Relaxed structures: KBiS2

In KBiS2, every Bi atom was replaced by P, As or Y. Each began in the structure of KBiS2, and the atoms and the lattice relaxed within its symmetry.

KBiS2 (P-3m1), relaxed in HSE06 (VASP):
{"group": "P-3m1", "cell": {"a": 4.088, "c": 7.613}, "sites": [["Bi", "1b", 0, 0, 0.5], ["K", "1a", 0, 0, 0], ["S", "2d", "1/3", "2/3", 0.292]]}

KBiS2 (P-3m1), relaxed in PBEsol (VASP):
{"group": "P-3m1", "cell": {"a": 4.059, "c": 7.538}, "sites": [["Bi", "1b", 0, 0, 0.5], ["K", "1a", 0, 0, 0], ["S", "2d", "1/3", "2/3", 0.2886]]}

KBiS2 (P-3m1), relaxed in LDA (GPAW):
{"group": "P-3m1", "cell": {"a": 4.012, "c": 7.394}, "sites": [["Bi", "1b", 0, 0, 0.5], ["K", "1a", 0, 0, 0], ["S", "2d", "1/3", "2/3", 0.2848]]}

KBiS2 (P-3m1), relaxed in SCAN (GPAW):
{"group": "P-3m1", "cell": {"a": 4.085, "c": 7.553}, "sites": [["Bi", "1b", 0, 0, 0.5], ["K", "1a", 0, 0, 0], ["S", "2d", "1/3", "2/3", 0.2883]]}

KPS2 (P-3m1), unstable to distortion according to a learned potential, relaxed in PBEsol (VASP):
{"group": "P-3m1", "cell": {"a": 3.643, "c": 7.216}, "sites": [["K", "1a", 0, 0, 0], ["P", "1b", 0, 0, 0.5], ["S", "2d", "1/3", "2/3", 0.3174]]}

KPS2 (P-3m1), unstable to distortion according to a learned potential, relaxed in r2SCAN (VASP):
{"group": "P-3m1", "cell": {"a": 3.684, "c": 7.287}, "sites": [["K", "1a", 0, 0, 0], ["P", "1b", 0, 0, 0.5], ["S", "2d", "1/3", "2/3", 0.3165]]}

KPS2 (P-3m1), unstable to distortion according to a learned potential, relaxed in LDA (GPAW):
{"group": "P-3m1", "cell": {"a": 3.611, "c": 7.101}, "sites": [["K", "1a", 0, 0, 0], ["P", "1b", 0, 0, 0.5], ["S", "2d", "1/3", "2/3", 0.3147]]}

KPS2 (P-3m1), unstable to distortion according to a learned potential, relaxed in SCAN (GPAW):
{"group": "P-3m1", "cell": {"a": 3.689, "c": 7.259}, "sites": [["K", "1a", 0, 0, 0], ["P", "1b", 0, 0, 0.5], ["S", "2d", "1/3", "2/3", 0.3154]]}

KAsS2 (P-3m1), unstable to distortion according to a learned potential, relaxed in HSE06 (VASP):
{"group": "P-3m1", "cell": {"a": 3.792, "c": 7.372}, "sites": [["As", "1b", 0, 0, 0.5], ["K", "1a", 0, 0, 0], ["S", "2d", "1/3", "2/3", 0.3108]]}

KAsS2 (P-3m1), unstable to distortion according to a learned potential, relaxed in PBEsol (VASP):
{"group": "P-3m1", "cell": {"a": 3.776, "c": 7.305}, "sites": [["As", "1b", 0, 0, 0.5], ["K", "1a", 0, 0, 0], ["S", "2d", "1/3", "2/3", 0.308]]}

KAsS2 (P-3m1), unstable to distortion according to a learned potential, relaxed in LDA (GPAW):
{"group": "P-3m1", "cell": {"a": 3.737, "c": 7.181}, "sites": [["As", "1b", 0, 0, 0.5], ["K", "1a", 0, 0, 0], ["S", "2d", "1/3", "2/3", 0.305]]}

KAsS2 (P-3m1), unstable to distortion according to a learned potential, relaxed in SCAN (GPAW):
{"group": "P-3m1", "cell": {"a": 3.8, "c": 7.338}, "sites": [["As", "1b", 0, 0, 0.5], ["K", "1a", 0, 0, 0], ["S", "2d", "1/3", "2/3", 0.3071]]}

KYS2 (P-3m1), relaxed in HSE06 (VASP):
{"group": "P-3m1", "cell": {"a": 4.002, "c": 7.567}, "sites": [["K", "1a", 0, 0, 0], ["S", "2d", "1/3", "2/3", 0.3008], ["Y", "1b", 0, 0, 0.5]]}

KYS2 (P-3m1), relaxed in PBEsol (VASP):
{"group": "P-3m1", "cell": {"a": 3.961, "c": 7.492}, "sites": [["K", "1a", 0, 0, 0], ["S", "2d", "1/3", "2/3", 0.299], ["Y", "1b", 0, 0, 0.5]]}

KYS2 (P-3m1), relaxed in LDA (GPAW):
{"group": "P-3m1", "cell": {"a": 3.912, "c": 7.355}, "sites": [["K", "1a", 0, 0, 0], ["S", "2d", "1/3", "2/3", 0.2962], ["Y", "1b", 0, 0, 0.5]]}

KYS2 (P-3m1), relaxed in SCAN (GPAW):
{"group": "P-3m1", "cell": {"a": 3.998, "c": 7.528}, "sites": [["K", "1a", 0, 0, 0], ["S", "2d", "1/3", "2/3", 0.2991], ["Y", "1b", 0, 0, 0.5]]}

KYS2 (P-3m1), held on the lattice of KBiS2, relaxed in HSE06 (VASP):
{"group": "P-3m1", "cell": {"a": 4.088, "c": 7.613}, "sites": [["K", "1a", 0, 0, 0], ["S", "2d", "1/3", "2/3", 0.3048], ["Y", "1b", 0, 0, 0.5]]}

KYS2 (P-3m1), held on the lattice of KBiS2, relaxed in PBEsol (VASP):
{"group": "P-3m1", "cell": {"a": 4.059, "c": 7.538}, "sites": [["K", "1a", 0, 0, 0], ["S", "2d", "1/3", "2/3", 0.3037], ["Y", "1b", 0, 0, 0.5]]}

KYS2 (P-3m1), held on the lattice of KBiS2, relaxed in LDA (GPAW):
{"group": "P-3m1", "cell": {"a": 4.012, "c": 7.395}, "sites": [["K", "1a", 0, 0, 0], ["S", "2d", "1/3", "2/3", 0.301], ["Y", "1b", 0, 0, 0.5]]}

KYS2 (P-3m1), held on the lattice of KBiS2, relaxed in SCAN (GPAW):
{"group": "P-3m1", "cell": {"a": 4.085, "c": 7.554}, "sites": [["K", "1a", 0, 0, 0], ["S", "2d", "1/3", "2/3", 0.3026], ["Y", "1b", 0, 0, 0.5]]}
